Relaxed structures: AgAlS2

The amount of Sc in AgAlS2 was varied, by putting it in place of one Al atom in cells of 64, 40 and 16 atoms. In each cell the atoms and the lattice relaxed.

AgAlS2 (I-42d), relaxed in LAK (VASP):
{"group": "I-42d", "cell": {"a": 5.848, "c": 10.356}, "sites": [["Ag", "4a", 0, 0, 0], ["Al", "4b", 0, 0, 0.5], ["S", "8d", 0.1958, 0.75, 0.625]]}

AgAlS2 (I-42d), relaxed in r2SCANh (our DFT code):
{"group": "I-42d", "cell": {"a": 5.735, "c": 10.318}, "sites": [["Ag", "4a", 0, 0, 0], ["Al", "4b", 0, 0, 0.5], ["S", "8d", 0.2038, 0.75, 0.625]]}

Sc substituting for Al in AgAlS2 (I-42d), 6.25% Sc, relaxed in HSE06 (our DFT code):
{"group": "I-4", "cell": {"a": 11.492, "c": 20.923}, "sites": [["Ag", "2c", 0, 0.5, 0.25], ["Ag", "2d", 0, 0.5, 0.75], ["Ag", "4e", 0, 0, 0.2495], ["Ag", "8g", 0.0006, 0.2505, 0.8738], ["Ag", "8g", 0.0009, 0.2481, 0.3757], ["Ag", "8g", 0.2472, 0.2477, 0.4986], ["Al", "2b", 0, 0, 0.5], ["Al", "4f", 0, 0.5, 0.5001], ["Al", "8g", 0.0002, 0.7499, 0.6255], ["Al", "8g", 0.0029, 0.2554, 0.1272], ["Al", "8g", 0.249, 0.7507, 0.2494], ["S", "8g", 0.1004, 0.125, 0.5626], ["S", "8g", 0.1009, 0.6243, 0.0629], ["S", "8g", 0.1013, 0.6246, 0.563], ["S", "8g", 0.109, 0.1344, 0.0667], ["S", "8g", 0.1233, 0.8505, 0.1869], ["S", "8g", 0.1245, 0.3507, 0.6883], ["S", "8g", 0.125, 0.8513, 0.6879], ["S", "8g", 0.1275, 0.356, 0.1892], ["Sc", "2a", 0, 0, 0]]}

Sc substituting for Al in AgAlS2 (I-42d), 6.25% Sc, relaxed in PBEsol (our DFT code):
{"group": "I-4", "cell": {"a": 11.26, "c": 21.039}, "sites": [["Ag", "2c", 0, 0.5, 0.25], ["Ag", "2d", 0, 0.5, 0.75], ["Ag", "4e", 0, 0, 0.2495], ["Ag", "8g", 0.0004, 0.2491, 0.8743], ["Ag", "8g", 0.0009, 0.2474, 0.3757], ["Ag", "8g", 0.2476, 0.2482, 0.4984], ["Al", "2b", 0, 0, 0.5], ["Al", "4f", 0, 0.5, 0.5], ["Al", "8g", 0.0001, 0.7496, 0.6254], ["Al", "8g", 0.0027, 0.2554, 0.1272], ["Al", "8g", 0.2491, 0.2494, 0.7504], ["S", "8g", 0.1051, 0.1254, 0.5625], ["S", "8g", 0.1058, 0.6241, 0.063], ["S", "8g", 0.1063, 0.6244, 0.563], ["S", "8g", 0.1128, 0.1346, 0.0663], ["S", "8g", 0.1235, 0.8551, 0.187], ["S", "8g", 0.1246, 0.8559, 0.6879], ["S", "8g", 0.1248, 0.3561, 0.688], ["S", "8g", 0.128, 0.3605, 0.189], ["Sc", "2a", 0, 0, 0]]}

Sc substituting for Al in AgAlS2 (I-42d), 6.25% Sc, relaxed in r2SCAN (our DFT code):
{"group": "I-4", "cell": {"a": 11.467, "c": 20.841}, "sites": [["Ag", "2c", 0, 0.5, 0.25], ["Ag", "2d", 0, 0.5, 0.75], ["Ag", "4e", 0, 0, 0.2495], ["Ag", "8g", 0.0004, 0.2499, 0.8739], ["Ag", "8g", 0.0009, 0.2479, 0.3759], ["Ag", "8g", 0.2469, 0.2475, 0.4981], ["Al", "2b", 0, 0, 0.5], ["Al", "4f", 0, 0.5, 0.5002], ["Al", "8g", 0.0002, 0.7499, 0.6255], ["Al", "8g", 0.0032, 0.2554, 0.1271], ["Al", "8g", 0.2489, 0.7507, 0.2494], ["S", "8g", 0.1011, 0.1252, 0.5626], ["S", "8g", 0.1015, 0.6242, 0.063], ["S", "8g", 0.1021, 0.6245, 0.5632], ["S", "8g", 0.1103, 0.1348, 0.0665], ["S", "8g", 0.1232, 0.8511, 0.1868], ["S", "8g", 0.1246, 0.3515, 0.6883], ["S", "8g", 0.125, 0.8521, 0.6879], ["S", "8g", 0.1277, 0.3568, 0.1892], ["Sc", "2a", 0, 0, 0]]}

Sc substituting for Al in AgAlS2 (I-42d), 6.25% Sc, relaxed in r2SCANh (our DFT code):
{"group": "I-4", "cell": {"a": 11.478, "c": 20.787}, "sites": [["Ag", "2c", 0, 0.5, 0.25], ["Ag", "2d", 0, 0.5, 0.75], ["Ag", "4e", 0, 0, 0.2494], ["Ag", "8g", 0.0005, 0.2503, 0.8737], ["Ag", "8g", 0.0009, 0.248, 0.3759], ["Ag", "8g", 0.2469, 0.2474, 0.4982], ["Al", "2b", 0, 0, 0.5], ["Al", "4f", 0, 0.5, 0.5002], ["Al", "8g", 0.0002, 0.75, 0.6256], ["Al", "8g", 0.0032, 0.2554, 0.1271], ["Al", "8g", 0.2488, 0.7507, 0.2494], ["S", "8g", 0.1006, 0.1251, 0.5626], ["S", "8g", 0.101, 0.6242, 0.0629], ["S", "8g", 0.1016, 0.6245, 0.5632], ["S", "8g", 0.1098, 0.1346, 0.0666], ["S", "8g", 0.1231, 0.8506, 0.1868], ["S", "8g", 0.1245, 0.3508, 0.6884], ["S", "8g", 0.1251, 0.8516, 0.6879], ["S", "8g", 0.1276, 0.3564, 0.1892], ["Sc", "2a", 0, 0, 0]]}

Sc substituting for Al in AgAlS2 (I-42d), 10% Sc, relaxed in HSE06 (our DFT code):
{"group": "I-4", "cell": {"a": 12.846, "c": 10.52}, "sites": [["Ag", "2a", 0, 0, 0], ["Ag", "2c", 0, 0.5, 0.25], ["Ag", "8g", 0.0956, 0.3031, 0.5043], ["Ag", "8g", 0.102, 0.8004, 0.7537], ["Al", "2d", 0, 0.5, 0.75], ["Al", "8g", 0.1017, 0.3009, 0.001], ["Al", "8g", 0.1038, 0.7964, 0.2431], ["S", "8g", 0.0286, 0.6406, 0.8748], ["S", "8g", 0.0391, 0.17, 0.123], ["S", "8g", 0.0636, 0.1388, 0.637], ["S", "8g", 0.069, 0.6594, 0.3725], ["S", "8g", 0.2366, 0.2432, 0.8813], ["Sc", "2b", 0, 0, 0.5]]}

Sc substituting for Al in AgAlS2 (I-42d), 10% Sc, relaxed in PBEsol (our DFT code):
{"group": "I-4", "cell": {"a": 12.584, "c": 10.576}, "sites": [["Ag", "2a", 0, 0, 0], ["Ag", "2c", 0, 0.5, 0.25], ["Ag", "8g", 0.0953, 0.3024, 0.5044], ["Ag", "8g", 0.1017, 0.8006, 0.7533], ["Al", "2d", 0, 0.5, 0.75], ["Al", "8g", 0.1017, 0.3008, 0.0007], ["Al", "8g", 0.1037, 0.7962, 0.2434], ["S", "8g", 0.0327, 0.6425, 0.8748], ["S", "8g", 0.0411, 0.1662, 0.1231], ["S", "8g", 0.0617, 0.1418, 0.6367], ["S", "8g", 0.0652, 0.6575, 0.3728], ["S", "8g", 0.2404, 0.2451, 0.8809], ["Sc", "2b", 0, 0, 0.5]]}

Sc substituting for Al in AgAlS2 (I-42d), 10% Sc, relaxed in r2SCAN (our DFT code):
{"group": "I-4", "cell": {"a": 12.815, "c": 10.481}, "sites": [["Ag", "2a", 0, 0, 0], ["Ag", "2c", 0, 0.5, 0.25], ["Ag", "8g", 0.0951, 0.3034, 0.5047], ["Ag", "8g", 0.102, 0.8004, 0.7537], ["Al", "2d", 0, 0.5, 0.75], ["Al", "8g", 0.1019, 0.3007, 0.001], ["Al", "8g", 0.1039, 0.7964, 0.243], ["S", "8g", 0.029, 0.641, 0.8747], ["S", "8g", 0.0394, 0.1693, 0.123], ["S", "8g", 0.0633, 0.1397, 0.6371], ["S", "8g", 0.0685, 0.6591, 0.3723], ["S", "8g", 0.2375, 0.2434, 0.8817], ["Sc", "2b", 0, 0, 0.5]]}

Sc substituting for Al in AgAlS2 (I-42d), 10% Sc, relaxed in r2SCANh (our DFT code):
{"group": "I-4", "cell": {"a": 12.828, "c": 10.455}, "sites": [["Ag", "2b", 0, 0, 0.5], ["Ag", "2d", 0, 0.5, 0.75], ["Ag", "8g", 0.0952, 0.8036, 0.2454], ["Ag", "8g", 0.1022, 0.3003, 0.996], ["Al", "2a", 0, 0, 0], ["Al", "8g", 0.1019, 0.8008, 0.7489], ["Al", "8g", 0.1039, 0.2964, 0.507], ["S", "8g", 0.0285, 0.1407, 0.8753], ["S", "8g", 0.0392, 0.6697, 0.627], ["S", "8g", 0.0634, 0.6394, 0.1129], ["S", "8g", 0.0689, 0.1593, 0.3778], ["S", "8g", 0.2371, 0.7431, 0.8683], ["Sc", "2c", 0, 0.5, 0.25]]}

Sc substituting for Al in AgAlS2 (I-42d), 25% Sc, relaxed in HSE06 (our DFT code):
16
Lattice="-2.8805 2.8685 -5.3531 2.8805 -2.8685 -5.3531 -5.7721 -5.748 0" pbc="T T T"
Sc -2.889 -5.745 -8.01
Ag -0.003 -2.871 -7.975
S -1.477 -1.197 -6.721
S -4.459 -4.538 -6.593
Ag -2.9 -8.568 -5.363
Ag -2.878 -2.923 -5.363
Al -5.666 0.025 -5.351
Al -0.1 -0.031 -5.351
S -7.061 -4.387 -4.063
S -4.478 -1.367 -4.063
S -1.142 -4.319 -4.032
S 1.136 -1.424 -4.032
Ag -2.889 -5.745 -2.722
Al -0.003 -2.871 -2.696
S -1.409 -1.677 -1.368
S -4.199 -4.084 -1.24

Sc substituting for Al in AgAlS2 (I-42d), 25% Sc, relaxed in PBEsol (our DFT code):
16
Lattice="-2.8223 2.8029 -5.3786 2.8223 -2.8029 -5.3786 -5.6533 -5.6143 0" pbc="T T T"
Sc -2.829 -5.612 -8.043
Ag -0.002 -2.805 -8.016
S -1.457 -1.231 -6.743
S -4.379 -4.388 -6.637
Ag -2.823 -8.347 -5.393
Ag -2.835 -2.877 -5.393
Al -5.544 0.027 -5.373
Al -0.105 -0.031 -5.373
S -6.967 -4.272 -4.081
S -4.335 -1.346 -4.081
S -1.171 -4.22 -4.05
S 1.167 -1.39 -4.05
Ag -2.829 -5.612 -2.744
Al -0.002 -2.805 -2.703
S -1.37 -1.576 -1.364
S -4.101 -4.034 -1.258

Sc substituting for Al in AgAlS2 (I-42d), 25% Sc, relaxed in r2SCAN (our DFT code):
16
Lattice="-2.8733 2.8584 -5.337 2.8733 -2.8584 -5.337 -5.7572 -5.7273 0" pbc="T T T"
Sc -2.881 -5.725 -7.982
Ag -0.003 -2.861 -7.935
S -1.478 -1.202 -6.697
S -4.457 -4.507 -6.577
Ag -2.886 -8.526 -5.349
Ag -2.877 -2.923 -5.349
Al -5.646 0.02 -5.334
Al -0.106 -0.025 -5.334
S -7.06 -4.369 -4.047
S -1.144 -4.304 -4.024
S -4.449 -1.363 -4.047
S 1.139 -1.418 -4.024
Ag -2.881 -5.725 -2.733
Al -0.003 -2.861 -2.688
S -1.4 -1.662 -1.36
S -4.178 -4.084 -1.24

Sc substituting for Al in AgAlS2 (I-42d), 25% Sc, relaxed in LAK (VASP):
16
Lattice="-2.927 2.9221 -5.3516 2.927 -2.9221 -5.3516 -5.874 -5.8643 0" pbc="T T T"
Ag -0.005 -2.927 -7.981
S -1.501 -1.184 -6.718
S -4.541 -4.681 -6.585
Ag -2.955 -8.718 -5.377
Ag -2.929 -3 -5.377
Al -5.76 0.03 -5.345
Al -0.104 -0.04 -5.345
S -7.154 -4.486 -4.073
S -4.584 -1.388 -4.073
S -1.122 -4.403 -4.02
S 1.112 -1.452 -4.02
Ag -2.942 -5.859 -2.692
Sc -5.869 -2.937 -2.676
Al -0.005 -2.927 -2.688
S -1.436 -1.749 -1.367
S -4.27 -4.115 -1.233

Sc substituting for Al in AgAlS2 (I-42d), 25% Sc, relaxed in r2SCANh (our DFT code):
16
Lattice="-2.8758 2.8623 -5.3244 2.8758 -2.8623 -5.3244 -5.7621 -5.7352 0" pbc="T T T"
Sc -2.884 -5.733 -7.964
Ag -0.003 -2.865 -7.915
S -1.477 -1.195 -6.683
S -4.458 -4.519 -6.559
Ag -2.893 -8.543 -5.336
Ag -2.875 -2.922 -5.336
Al -5.653 0.021 -5.322
Al -0.104 -0.026 -5.322
S -7.059 -4.377 -4.038
S -1.14 -4.31 -4.014
S -4.46 -1.363 -4.038
S 1.134 -1.42 -4.014
Ag -2.884 -5.733 -2.726
Al -0.003 -2.865 -2.683
S -1.404 -1.672 -1.359
S -4.185 -4.084 -1.235
